Computed properties of GaIn2Sb3 (Cc)

GaIn2Sb3 was modelled from GaAl2Sb3 (Cm; itself made from AlSb by substitution) by rearranging the Al and Ga atoms into a pattern of space group Cc, then replacing Al by In.

Method
The geometry is from PBEsol (VASP, 520 eV cutoff) under symmetry constraints. Single-point runs followed with LAK (VASP). Values from the machine-learned potential SevenNet-l3i5+D3(BJ) follow a separate relaxation.

Computing times, on virtual CPUs of a shared server
Method | k-points | One run
PBEsol (VASP) | 4×4×4 | 3.5 min on 4 CPUs
LAK (VASP) | 4×4×4 | 8.7 min on 6 CPUs
SevenNet-l3i5+D3(BJ) | n/a | under 1 s on 1 CPU
One run is the wall time to compute the 12-atom cell from scratch, at fixed geometry with those k-points, plus any analysis of its bands, orbitals and charges, which differs between methods.

Properties
Property | PBEsol | SevenNet-l3i5+D3(BJ) | LAK
Band gap (eV) | 0.00 | n/a | 0.44
Formation energy (eV/atom) | −0.084 | −0.055 | n/a
Volume per atom (Å³) | 32.51 | 32.66 | n/a
Bulk modulus (GPa) | n/a | 42 | n/a

It has no band gap in PBEsol.

Stability
At 0 K, SevenNet-l3i5+D3(BJ) finds no imaginary vibration at the zone centre.

Structure
The crystal is monoclinic, Cc (No. 9), with a = 7.812 Å, b = 13.558 Å, c = 7.805 Å, β = 109.3°. Its sites are In 4a (0.250, 0.5844, 0.499), 4a (0.249, 0.2466, 0.499); Ga 4a (0.250, 0.0801, 0.000); Sb 4a (0.134, 0.0757, 0.637), 4a (0.110, 0.5841, 0.117), 4a (0.130, 0.2408, 0.118). In has 4 Sb at 2.81 to 2.83 Å; Ga has 4 Sb at 2.65 to 2.67 Å.